Trigonal In3Tl3AlAs7 from first principles

In3Tl3AlAs7 was derived from In3Ga3AlSb7 (R3m; itself made from InSb by substitution) by replacing Sb by As, then replacing Ga by Tl.

We optimised the atoms and lattice with plane-wave PBEsol, keeping the symmetry. For comparison we relaxed it with the machine-learned potential MACE-MPA-0 and r2SCAN.

Computing times, on virtual CPUs of a shared Intel Xeon server
Method | k-points | One run
PBEsol | 9×9×9 | 2.4 min on 6 CPUs
r2SCAN | 9×9×9 | 5.4 min on 2 CPUs
HISS | 5×5×5 | 97 s on 12 CPUs
HSE06 | 5×5×5 | 2 min on 12 CPUs
MACE-MPA-0 | n/a | under 1 s on 1 CPU
One run is the wall time to compute the 14-atom cell from scratch, at fixed geometry with those k-points, plus any analysis of its bands, orbitals and charges, which differs between methods.

Property | PBEsol | MACE-MPA-0 | r2SCAN
Formation energy (eV/atom) | −0.061 | −0.104 | −0.213
Volume per atom (Å³) | 28.23 | 29.39 | 28.55
Bulk modulus (GPa) | n/a | 49 | n/a

It has no band gap in PBEsol.

At 0 K, MACE-MPA-0 finds no imaginary vibration in a supercell of 56 atoms.

The crystal is trigonal (R3m). Its primitive cell in POSCAR format:
In3Tl3AlAs7
1.0
-4.3051 0 0
2.1526 -3.7283 0
2.1526 1.2428 24.6239
Al Tl In As
1 3 3 7
Direct
0.0013 0.0007 0.002
0.5757 0.2879 0.8636
0.1439 0.5719 0.7158
0.8547 0.4274 0.2821
0.7139 0.8569 0.5708
0.2853 0.1426 0.4279
0.4247 0.7124 0.1371
0.935 0.9675 0.9024
0.5032 0.2516 0.7548
0.071 0.5355 0.6065
0.6424 0.8212 0.4637
0.214 0.107 0.3211
0.782 0.391 0.173
0.3528 0.6764 0.0292

Al has 4 As at 2.45 to 2.57 Å; Tl has 4 As at 2.66 to 2.69 Å; In has 4 As at 2.63 to 2.66 Å.